Crystal record: Ca2CuAgCoO2S2 (I-4m2)

Ca2CuAgCoO2S2 was derived from Sr2Cu2CoO2S2 (I4/mmm) by replacing Sr by Ca, then replacing 50% of the Cu by Ag in an ordered pattern.

The geometry is from PBEsol (VASP, 520 eV cutoff) under symmetry constraints. Single-point runs followed with the hybrid HSE06 (VASP) and OFR2 (VASP). Values from the machine-learned potential PET-OMat-S follow a separate relaxation.

Computing times, on virtual CPUs of a shared Intel Xeon server
Method | k-points | One run
PBEsol (VASP) | 8×8×8 | 3 min on 4 CPUs
OFR2 (VASP) | 8×8×8 | 3.4 min on 8 CPUs
HSE06 (VASP) | 5×5×5 | 49 min on 16 CPUs
PET-OMat-S | n/a | under 1 s on 1 CPU
One run is the wall time to compute the 9-atom cell from scratch, at fixed geometry with those k-points, plus any analysis of its bands, orbitals and charges, which differs between methods.

The formation energy's elemental references include the S8 molecule. OFR2 is an orbital-free form of r2SCAN, made for metals, which takes the density's Laplacian in place of the kinetic energy density. The density of states is a broadened average over interpolated bands, and can be 20% or more from the value at the Fermi level itself. The spins were started parallel, and another order may lie lower. A review of the runs doubts the spin moment per atom and band gap from HSE06 (VASP), as the run may have ended in a false, metastable or unconverged electronic or spin state.

The crystal is tetragonal (I-4m2). Its primitive cell in extended XYZ format, in Å:
9
Lattice="0 3.7885 0 3.7885 0 0 1.8942 1.8942 -9.0478" pbc="T T T"
O 1.894 3.788 -9.046
O 1.894 3.788 -0.002
S 1.894 1.894 -6.229
S 3.788 3.788 -2.819
Co 0 0 0
Ag 1.894 3.788 -4.524
Cu 3.788 1.894 -4.524
Ca 1.894 1.894 -1.564
Ca 3.788 3.788 -7.484

Formation energy (eV/atom): PBEsol gives −1.351
Spin moment per atom (μB): PBEsol gives 0.20, HSE06 gives 0.11, OFR2 gives 0.15
Volume per atom (Å³): PBEsol gives 14.43, PET-OMat-S gives 15.45
Density of states at E_F (states/eV per atom): PBEsol gives 0.47, OFR2 gives 0.39

It has no band gap in PBEsol, and the states at the Fermi level are mainly Co d. PBEsol+DMFT in the program w2dynamics has no result, as its Monte Carlo chains stayed in different states.

At 0 K, PET-OMat-S finds it unstable, with imaginary vibration at the zone centre (down to 66i cm⁻¹).